Relaxed structures: Ta2GaC

In Ta2GaC, every Ta atom was replaced by V, Nb or Mo. Each began in the structure of Ta2GaC, and the atoms and the lattice relaxed within its symmetry.

Ta2GaC (R3m), relaxed in rev-vdW-DF2 (VASP):
{"group": "R3m", "cell": {"a": 3.094, "c": 20.542}, "sites": [["C", "3a", 0, 0, 0.3929], ["Ga", "3a", 0, 0, 0.5606], ["Ta", "3a", 0, 0, 0.7873], ["Ta", "3a", 0, 0, 0.9988]]}

Ta2GaC (R3m), relaxed in vdW-DF2 (VASP):
{"group": "R3m", "cell": {"a": 3.166, "c": 21.032}, "sites": [["C", "3a", 0, 0, 0.3928], ["Ga", "3a", 0, 0, 0.5607], ["Ta", "3a", 0, 0, 0.7871], ["Ta", "3a", 0, 0, 0.999]]}

Ta2GaC (R3m), relaxed in r2SCAN+SOC (our DFT code):
{"group": "R3m", "cell": {"a": 3.086, "c": 20.541}, "sites": [["C", "3a", 0, 0, 0.3928], ["Ga", "3a", 0, 0, 0.5607], ["Ta", "3a", 0, 0, 0.7873], ["Ta", "3a", 0, 0, 0.9988]]}

Ta2GaC (R3m), relaxed in HSE06 (our DFT code):
{"group": "R3m", "cell": {"a": 3.082, "c": 20.611}, "sites": [["C", "3a", 0, 0, 0.3929], ["Ga", "3a", 0, 0, 0.5607], ["Ta", "3a", 0, 0, 0.7866], ["Ta", "3a", 0, 0, 0.9995]]}

V2GaC (R3m), relaxed in PBEsol (our DFT code):
{"group": "R3m", "cell": {"a": 2.884, "c": 19.267}, "sites": [["C", "3a", 0, 0, 0.6071], ["Ga", "3a", 0, 0, 0.4395], ["V", "3a", 0, 0, 0.2163], ["V", "3a", 0, 0, 0.9975]]}

V2GaC (R3m), relaxed in rev-vdW-DF2 (VASP):
{"group": "R3m", "cell": {"a": 2.908, "c": 19.362}, "sites": [["C", "3a", 0, 0, 0.3929], ["Ga", "3a", 0, 0, 0.5605], ["V", "3a", 0, 0, 0.0023], ["V", "3a", 0, 0, 0.7839]]}

V2GaC (R3m), relaxed in vdW-DF2 (VASP):
{"group": "R3m", "cell": {"a": 2.985, "c": 19.77}, "sites": [["C", "3a", 0, 0, 0.3927], ["Ga", "3a", 0, 0, 0.5606], ["V", "3a", 0, 0, 0.0029], ["V", "3a", 0, 0, 0.7834]]}

V2GaC (R3m), relaxed in r2SCAN+SOC (our DFT code):
{"group": "R3m", "cell": {"a": 2.897, "c": 19.389}, "sites": [["C", "3a", 0, 0, 0.6072], ["Ga", "3a", 0, 0, 0.4394], ["V", "3a", 0, 0, 0.2161], ["V", "3a", 0, 0, 0.9977]]}

V2GaC (R3m), relaxed in HSE06 (our DFT code):
{"group": "R3m", "cell": {"a": 2.872, "c": 19.368}, "sites": [["C", "3a", 0, 0, 0.607], ["Ga", "3a", 0, 0, 0.4394], ["V", "3a", 0, 0, 0.2163], ["V", "3a", 0, 0, 0.9976]]}

Nb2GaC (R3m), relaxed in rev-vdW-DF2 (VASP):
{"group": "R3m", "cell": {"a": 3.127, "c": 20.545}, "sites": [["C", "3a", 0, 0, 0.6071], ["Ga", "3a", 0, 0, 0.4394], ["Nb", "3a", 0, 0, 0.0007], ["Nb", "3a", 0, 0, 0.2132]]}

Mo2GaC (R3m), relaxed in rev-vdW-DF2 (VASP):
{"group": "R3m", "cell": {"a": 3.023, "c": 19.926}, "sites": [["C", "3a", 0, 0, 0.3933], ["Ga", "3a", 0, 0, 0.5605], ["Mo", "3a", 0, 0, 0.7864], ["Mo", "3a", 0, 0, 0.9994]]}

Mo2GaC (R3m), relaxed in vdW-DF2 (VASP):
{"group": "R3m", "cell": {"a": 3.117, "c": 20.355}, "sites": [["C", "3a", 0, 0, 0.3932], ["Ga", "3a", 0, 0, 0.5607], ["Mo", "3a", 0, 0, 0.7858], ["Mo", "3a", 0, 0, 0.9999]]}

Mo2GaC (R3m), relaxed in r2SCAN+SOC (our DFT code):
{"group": "R3m", "cell": {"a": 3.025, "c": 19.897}, "sites": [["C", "3a", 0, 0, 0.3932], ["Ga", "3a", 0, 0, 0.5606], ["Mo", "3a", 0, 0, 0.7863], ["Mo", "3a", 0, 0, 0.9994]]}

V2GaC (R3m), held on the lattice of Ta2GaC, relaxed in r2SCAN (our DFT code):
{"group": "R3m", "cell": {"a": 3.087, "c": 20.554}, "sites": [["C", "3a", 0, 0, 0.3926], ["Ga", "3a", 0, 0, 0.561], ["V", "3a", 0, 0, 0.0071], ["V", "3a", 0, 0, 0.7789]]}

V2GaC (R3m), held on the lattice of Ta2GaC, relaxed in PBEsol (our DFT code):
{"group": "R3m", "cell": {"a": 3.076, "c": 20.428}, "sites": [["C", "3a", 0, 0, 0.3927], ["Ga", "3a", 0, 0, 0.5609], ["V", "3a", 0, 0, 0.0073], ["V", "3a", 0, 0, 0.7787]]}

V2GaC (R3m), held on the lattice of Ta2GaC, relaxed in rev-vdW-DF2 (VASP):
{"group": "R3m", "cell": {"a": 3.094, "c": 20.542}, "sites": [["C", "3a", 0, 0, 0.3927], ["Ga", "3a", 0, 0, 0.561], ["V", "3a", 0, 0, 0.007], ["V", "3a", 0, 0, 0.779]]}

V2GaC (R3m), held on the lattice of Ta2GaC, relaxed in vdW-DF2 (VASP):
{"group": "R3m", "cell": {"a": 3.166, "c": 21.031}, "sites": [["C", "3a", 0, 0, 0.6074], ["Ga", "3a", 0, 0, 0.4389], ["V", "3a", 0, 0, 0.2226], ["V", "3a", 0, 0, 0.9915]]}

V2GaC (R3m), held on the lattice of Ta2GaC, relaxed in r2SCAN+SOC (our DFT code):
{"group": "R3m", "cell": {"a": 3.086, "c": 20.541}, "sites": [["C", "3a", 0, 0, 0.3926], ["Ga", "3a", 0, 0, 0.561], ["V", "3a", 0, 0, 0.0072], ["V", "3a", 0, 0, 0.7788]]}

V2GaC (R3m), held on the lattice of Ta2GaC, relaxed in HSE06 (our DFT code):
{"group": "R3m", "cell": {"a": 3.082, "c": 20.612}, "sites": [["C", "3a", 0, 0, 0.6072], ["Ga", "3a", 0, 0, 0.4387], ["V", "3a", 0, 0, 0.2237], ["V", "3a", 0, 0, 0.9907]]}
